Relaxed structures: CaInVF6

A uniaxial stress strained CaInVF6 along [0001]. Positive strain is tensile. The atoms and the rest of the lattice relaxed, so that the only stress is the imposed one.

CaInVF6 (P312), spin-polarized, relaxed in PBEsol (VASP):
{"group": "P312", "cell": {"a": 5.691, "c": 5.538}, "sites": [["Ca", "1a", 0, 0, 0], ["F", "6l", 0.3732, 0.06, 0.8039], ["In", "1d", "1/3", "2/3", 0.5], ["V", "1e", "2/3", "1/3", 0]]}

CaInVF6 (P312), spin-polarized, relaxed in r2SCAN (VASP):
{"group": "P312", "cell": {"a": 5.728, "c": 5.574}, "sites": [["Ca", "1a", 0, 0, 0], ["F", "6l", 0.3739, 0.0582, 0.8062], ["In", "1d", "1/3", "2/3", 0.5], ["V", "1e", "2/3", "1/3", 0]]}

CaInVF6 (P312), -1% uniaxial strain along [0001], spin-polarized, relaxed in HSE06 (VASP):
{"group": "P312", "cell": {"a": 5.762, "c": 5.731}, "sites": [["Ca", "1a", 0, 0, 0], ["F", "6l", 0.3736, 0.0629, 0.8116], ["In", "1d", "1/3", "2/3", 0.5], ["V", "1e", "2/3", "1/3", 0]]}

CaInVF6 (P312), -1% uniaxial strain along [0001], spin-polarized, relaxed in PBEsol (VASP):
{"group": "P312", "cell": {"a": 5.702, "c": 5.482}, "sites": [["Ca", "1a", 0, 0, 0], ["F", "6l", 0.3731, 0.0606, 0.8024], ["In", "1d", "1/3", "2/3", 0.5], ["V", "1e", "2/3", "1/3", 0]]}

CaInVF6 (P312), -1% uniaxial strain along [0001], spin-polarized, relaxed in r2SCAN (VASP):
{"group": "P312", "cell": {"a": 5.74, "c": 5.519}, "sites": [["Ca", "1a", 0, 0, 0], ["F", "6l", 0.3738, 0.0588, 0.8048], ["In", "1d", "1/3", "2/3", 0.5], ["V", "1e", "2/3", "1/3", 0]]}

CaInVF6 (P312), +1% uniaxial strain along [0001], spin-polarized, relaxed in HSE06 (VASP):
{"group": "P312", "cell": {"a": 5.73, "c": 5.847}, "sites": [["Ca", "1a", 0, 0, 0], ["F", "6l", 0.3744, 0.0593, 0.8145], ["In", "1d", "1/3", "2/3", 0.5], ["V", "1e", "2/3", "1/3", 0]]}

CaInVF6 (P312), +1% uniaxial strain along [0001], spin-polarized, relaxed in PBEsol (VASP):
{"group": "P312", "cell": {"a": 5.679, "c": 5.593}, "sites": [["Ca", "1a", 0, 0, 0], ["F", "6l", 0.3732, 0.0595, 0.8053], ["In", "1d", "1/3", "2/3", 0.5], ["V", "1e", "2/3", "1/3", 0]]}

CaInVF6 (P312), +1% uniaxial strain along [0001], spin-polarized, relaxed in r2SCAN (VASP):
{"group": "P312", "cell": {"a": 5.716, "c": 5.631}, "sites": [["Ca", "1a", 0, 0, 0], ["F", "6l", 0.3739, 0.0576, 0.8077], ["In", "1d", "1/3", "2/3", 0.5], ["V", "1e", "2/3", "1/3", 0]]}

CaInVF6 (P312), +2% uniaxial strain along [0001], spin-polarized, relaxed in HSE06 (VASP):
{"group": "P312", "cell": {"a": 5.72, "c": 5.905}, "sites": [["Ca", "1a", 0, 0, 0], ["F", "6l", 0.3744, 0.0589, 0.8159], ["In", "1d", "1/3", "2/3", 0.5], ["V", "1e", "2/3", "1/3", 0]]}

CaInVF6 (P312), +2% uniaxial strain along [0001], spin-polarized, relaxed in PBEsol (VASP):
{"group": "P312", "cell": {"a": 5.668, "c": 5.648}, "sites": [["Ca", "1a", 0, 0, 0], ["F", "6l", 0.3733, 0.059, 0.8067], ["In", "1d", "1/3", "2/3", 0.5], ["V", "1e", "2/3", "1/3", 0]]}

CaInVF6 (P312), +2% uniaxial strain along [0001], spin-polarized, relaxed in r2SCAN (VASP):
{"group": "P312", "cell": {"a": 5.704, "c": 5.686}, "sites": [["Ca", "1a", 0, 0, 0], ["F", "6l", 0.3739, 0.057, 0.8091], ["In", "1d", "1/3", "2/3", 0.5], ["V", "1e", "2/3", "1/3", 0]]}

CaInVF6 (P312), +2% uniaxial strain along [0001], other dimensions held, spin-polarized, relaxed in HSE06 (VASP):
{"group": "P312", "cell": {"a": 5.74, "c": 5.905}, "sites": [["Ca", "1a", 0, 0, 0], ["F", "6l", 0.3746, 0.0596, 0.8163], ["In", "1d", "1/3", "2/3", 0.5], ["V", "1e", "2/3", "1/3", 0]]}

CaInVF6 (P312), +2% uniaxial strain along [0001], other dimensions held, spin-polarized, relaxed in PBEsol (VASP):
{"group": "P312", "cell": {"a": 5.691, "c": 5.648}, "sites": [["Ca", "1a", 0, 0, 0], ["F", "6l", 0.3735, 0.0597, 0.8073], ["In", "1d", "1/3", "2/3", 0.5], ["V", "1e", "2/3", "1/3", 0]]}

CaInVF6 (P312), +2% uniaxial strain along [0001], other dimensions held, spin-polarized, relaxed in r2SCAN (VASP):
{"group": "P312", "cell": {"a": 5.728, "c": 5.686}, "sites": [["Ca", "1a", 0, 0, 0], ["F", "6l", 0.3741, 0.0577, 0.8096], ["In", "1d", "1/3", "2/3", 0.5], ["V", "1e", "2/3", "1/3", 0]]}
